Relaxed structures: SrCa4S5

In SrCa4S5, one S atom in 15 (site 2 of 3) was replaced by Cl, As or Br. All runs used one cell of 30 atoms, in which the atoms and the lattice relaxed.

SrCa4S5 (R-3m), relaxed in r2SCAN (VASP):
{"group": "R-3m", "cell": {"a": 4.081, "c": 50.018}, "sites": [["Ca", "6c", 0, 0, 0.1993], ["Ca", "6c", 0, 0, 0.4021], ["S", "3b", 0, 0, 0.5], ["S", "6c", 0, 0, 0.1014], ["S", "6c", 0, 0, 0.2972], ["Sr", "3a", 0, 0, 0]]}

Cl substituting for S (site 2 of 3) in SrCa4S5 (R-3m), 1 in 15, relaxed in r2SCAN (VASP):
{"group": "C2/m", "cell": {"a": 7.061, "b": 12.237, "c": 16.83, "beta": 98.1}, "sites": [["Ca", "4i", 0.0988, 0, 0.7958], ["Ca", "4i", 0.1881, 0.5, 0.6022], ["Ca", "8j", 0.0988, 0.3333, 0.7959], ["Ca", "8j", 0.2072, 0.1732, 0.6022], ["Cl", "2c", 0, 0, 0.5], ["S", "4h", 0, 0.3334, 0.5], ["S", "4i", 0.1067, 0.5, 0.3055], ["S", "4i", 0.2035, 0, 0.1091], ["S", "8j", 0.0994, 0.1642, 0.3054], ["S", "8j", 0.2027, 0.3331, 0.1091], ["Sr", "2b", 0, 0.5, 0], ["Sr", "4g", 0, 0.1667, 0]]}

Cl substituting for S (site 2 of 3) in SrCa4S5 (R-3m), 1 in 15, relaxed in PBEsol (GPAW):
{"group": "C2/m", "cell": {"a": 6.98, "b": 12.099, "c": 16.643, "beta": 98.11}, "sites": [["Ca", "4i", 0.0988, 0, 0.7957], ["Ca", "4i", 0.1885, 0.5, 0.602], ["Ca", "8j", 0.0987, 0.3333, 0.7956], ["Ca", "8j", 0.207, 0.173, 0.602], ["Cl", "2c", 0, 0, 0.5], ["S", "4h", 0, 0.3334, 0.5], ["S", "4i", 0.1067, 0.5, 0.3054], ["S", "4i", 0.2036, 0, 0.1092], ["S", "8j", 0.0994, 0.1643, 0.3053], ["S", "8j", 0.2027, 0.3331, 0.1092], ["Sr", "2b", 0, 0.5, 0], ["Sr", "4g", 0, 0.1667, 0]]}

As substituting for S (site 2 of 3) in SrCa4S5 (R-3m), 1 in 15, spin-polarized, relaxed in PBEsol (GPAW):
{"group": "C2/m", "cell": {"a": 7.019, "b": 12.152, "c": 16.717, "beta": 98.03}, "sites": [["As", "2c", 0, 0, 0.5], ["Ca", "4i", 0.0983, 0, 0.7946], ["Ca", "4i", 0.1917, 0.5, 0.6005], ["Ca", "8j", 0.0985, 0.3333, 0.7953], ["Ca", "8j", 0.2046, 0.1708, 0.6005], ["S", "4h", 0, 0.3333, 0.5], ["S", "4i", 0.1014, 0.5, 0.3019], ["S", "4i", 0.2026, 0, 0.108], ["S", "8j", 0.1002, 0.1662, 0.302], ["S", "8j", 0.2027, 0.3333, 0.108], ["Sr", "2b", 0, 0.5, 0], ["Sr", "4g", 0, 0.1666, 0]]}

Br substituting for S (site 2 of 3) in SrCa4S5 (R-3m), 1 in 15, relaxed in r2SCAN (VASP):
{"group": "C2/m", "cell": {"a": 7.079, "b": 12.266, "c": 16.876, "beta": 98.09}, "sites": [["Br", "2c", 0, 0, 0.5], ["Ca", "4i", 0.099, 0, 0.7966], ["Ca", "4i", 0.1838, 0.5, 0.6038], ["Ca", "8j", 0.099, 0.3332, 0.7969], ["Ca", "8j", 0.2101, 0.1756, 0.6038], ["S", "4h", 0, 0.3334, 0.5], ["S", "4i", 0.1073, 0.5, 0.3041], ["S", "4i", 0.2034, 0, 0.1086], ["S", "8j", 0.0985, 0.1637, 0.304], ["S", "8j", 0.2027, 0.3331, 0.1086], ["Sr", "2b", 0, 0.5, 0], ["Sr", "4g", 0, 0.1667, 0]]}

Br substituting for S (site 2 of 3) in SrCa4S5 (R-3m), 1 in 15, relaxed in PBEsol (GPAW):
{"group": "C2/m", "cell": {"a": 7.001, "b": 12.135, "c": 16.689, "beta": 98.1}, "sites": [["Br", "2c", 0, 0, 0.5], ["Ca", "4i", 0.099, 0, 0.7965], ["Ca", "4i", 0.1839, 0.5, 0.6037], ["Ca", "8j", 0.099, 0.3332, 0.7967], ["Ca", "8j", 0.21, 0.1755, 0.6037], ["S", "4h", 0, 0.3334, 0.5], ["S", "4i", 0.1075, 0.5, 0.3041], ["S", "4i", 0.2035, 0, 0.1087], ["S", "8j", 0.0983, 0.1636, 0.304], ["S", "8j", 0.2026, 0.3331, 0.1086], ["Sr", "2b", 0, 0.5, 0], ["Sr", "4g", 0, 0.1666, 0]]}
